Orthorhombic SrPb2BaHF7 from first principles

This crystal was built from Sr3CaHF7 (Amm2; itself made from SrF2 by substitution) by replacing Ca by Ba, then replacing 66.7% of the Sr by Pb in an ordered pattern.

How was it computed?
GPAW relaxed the cell in PBEsol, with GPAW's PBE PAW data sets, plane waves to 600 eV, Gaussian smearing of 0.02 eV. That geometry also served for LAK (VASP). A copy was also relaxed with the machine-learned potential SevenNet-0.

Computing times, on virtual CPUs of a shared server
Method | k-points | One run
PBEsol (GPAW) | 6×4×4 | 3.5 min on 2 CPUs
LAK (VASP) | 6×4×4 | not given
SevenNet-0 | n/a | under 1 s on 1 CPU
One run is the wall time to compute the 12-atom cell from scratch, at fixed geometry with those k-points, plus any analysis of its bands, orbitals and charges, which differs between methods.

Spin-orbit coupling is left out of the properties listed below, though the crystal holds Pb.

Where are the atoms?
Orthorhombic, Amm2 (No. 38), with a = 4.231 Å, b = 8.286 Å, c = 11.816 Å
H 2a (0, 0, 0.6456)
F 4e (1/2, 0.248, 0.1241), 4e (1/2, 0.266, 0.3704), 2a (0, 0, 0.8796), 2a (0, 0, 0.3762), 2a (0, 0, 0.1186)
Ba 2b (1/2, 0, 0.4939)
Pb 4d (0, 0.261, 0.2473)
Sr 2b (1/2, 0, 0.0025)

Ba has 6 F at 2.53 to 2.64 Å; Sr has 8 F at 2.49 to 2.57 Å.

What does the calculation predict?
Property | Method and value
Band gap (eV) | PBEsol gives 3.13, LAK gives 3.57
Formation energy (eV/atom) | PBEsol gives −2.725, SevenNet-0 gives −2.740
Volume per atom (Å³) | PBEsol gives 17.26, SevenNet-0 gives 18.11
Bulk modulus (GPa) | SevenNet-0 gives 54
Harmonic-mean electron mass (m_e) | PBEsol gives 0.632

In PBEsol the gap is indirect; the valence edge is mainly Pb s, F p and H s; the conduction edge is mainly Pb p.

What is known of its stability?
At 0 K, SevenNet-0 finds no imaginary vibration in a supercell of 24 atoms. Its PBEsol energy of mixing from Sr3BaHF7 and Pb3BaHF7 in the Amm2 structure is −15 meV/atom.